Relaxed structures: Ga2AsSb

Films of Ga2AsSb were cut with (001) or (100) faces. Each has the bulk's composition, and bare surfaces. Indices refer to the conventional cell of the ordered crystal (P21). On the tetragonal axes of the simpler crystal in which As and Sb aren't told apart, (001) is of the type {112} and (100) is of the type {332}. The in-plane lattice was held at the bulk's, and all atoms relaxed.

Ga2AsSb (P21), relaxed in r2SCAN:
{"group": "P2_1", "cell": {"a": 4.046, "b": 7.492, "c": 5.843, "beta": 108.24}, "sites": [["As", "2a", 0.1273, 0.9976, 0.1298], ["Ga", "2a", 0.1188, 0.7395, 0.6479], ["Ga", "2a", 0.3611, 0.2593, 0.8911], ["Sb", "2a", 0.3764, 0.5036, 0.3752]]}

The (001) surface of Ga2AsSb (P21), 10.9 Å film, relaxed in r2SCAN:
16
Lattice="4.0443 0 0 0 7.4918 0 0 0 22.5752" pbc="T T F"
Sb 1.22 7.485 6.386
Ga 3.395 5.81 7.319
Ga 3.95 1.942 7.908
As 2.04 3.741 7.955
As 2.253 0.041 8.88
Ga 0.725 5.596 9.626
Ga 0.893 1.703 10.366
Sb 2.94 3.649 10.497
Sb 3.617 7.395 12.078
Ga 1.62 5.449 12.209
Ga 1.787 1.851 12.949
As 0.259 3.787 13.696
As 0.473 7.487 14.62
Ga 2.607 5.687 14.667
Ga 3.161 2.065 15.256
Sb 1.293 3.74 16.19

The (001) surface of Ga2AsSb (P21), 10.9 Å film, relaxed in PBEsol:
16
Lattice="4.0204 0 0 0 7.4587 0 0 0 22.5752" pbc="T T F"
Sb 1.36 0.008 6.47
Ga 3.494 5.711 7.293
Ga 3.913 1.95 7.839
As 1.988 3.733 7.989
As 2.389 0.017 8.972
Ga 0.711 5.643 9.675
Ga 0.899 1.672 10.314
Sb 2.953 3.641 10.52
Sb 3.565 7.371 12.056
Ga 1.599 5.401 12.262
Ga 1.787 1.914 12.9
As 0.108 3.747 13.604
As 0.51 0.004 14.586
Ga 2.605 5.679 14.736
Ga 3.024 1.982 15.282
Sb 1.138 3.737 16.105

The (100) surface of Ga2AsSb (P21), 11.4 Å film, relaxed in r2SCAN:
24
Lattice="7.4918 0 0 0 5.8432 0 0 0 23.5046" pbc="T T F"
Sb 7.04 1.588 6.012
Ga 6.692 4.489 6.585
As 4.083 4.066 7.173
Ga 1.165 1.114 8.043
Ga 5.49 2.106 8.093
Ga 2.336 3.144 8.786
As 0.494 4.774 8.914
Sb 3.97 0.131 9.001
Ga 5.653 4.148 10.158
Sb 7.21 1.615 10.694
As 3.364 2.793 11.121
Ga 1.2 5.35 11.393
Ga 4.946 1.133 12.112
As 7.11 3.69 12.384
Sb 3.464 4.868 12.811
Ga 1.907 2.335 13.346
Sb 0.224 0.509 14.504
As 4.24 1.709 14.59
Ga 6.082 3.339 14.719
Ga 1.744 4.377 15.412
Ga 4.911 5.369 15.462
As 0.337 2.418 16.332
Ga 2.946 1.994 16.92
Sb 3.294 4.895 17.493

The (100) surface of Ga2AsSb (P21), 11.4 Å film, relaxed in PBEsol:
24
Lattice="7.4587 0 0 0 5.7792 0 0 0 23.5046" pbc="T T F"
Sb 6.863 1.642 6.066
Ga 6.446 4.535 6.57
As 3.964 4.011 7.381
Ga 1.277 1.095 7.88
Ga 5.45 2.162 8.278
As 0.27 4.779 8.81
Ga 2.196 3.159 9.059
Sb 3.787 0.21 9.156
Sb 7.284 1.656 10.446
Ga 5.688 4.467 10.527
As 3.652 2.731 11.178
Ga 1.604 5.425 11.176
Ga 5.334 0.988 12.329
As 7.382 3.681 12.326
Ga 1.959 1.945 12.977
Sb 3.555 4.756 13.058
Sb 0.058 0.423 14.348
Ga 5.926 3.253 14.446
As 3.999 1.633 14.694
Ga 1.72 4.251 15.227
Ga 5.006 5.317 15.625
As 0.234 2.401 16.123
Ga 2.717 1.878 16.935
Sb 3.134 4.77 17.438
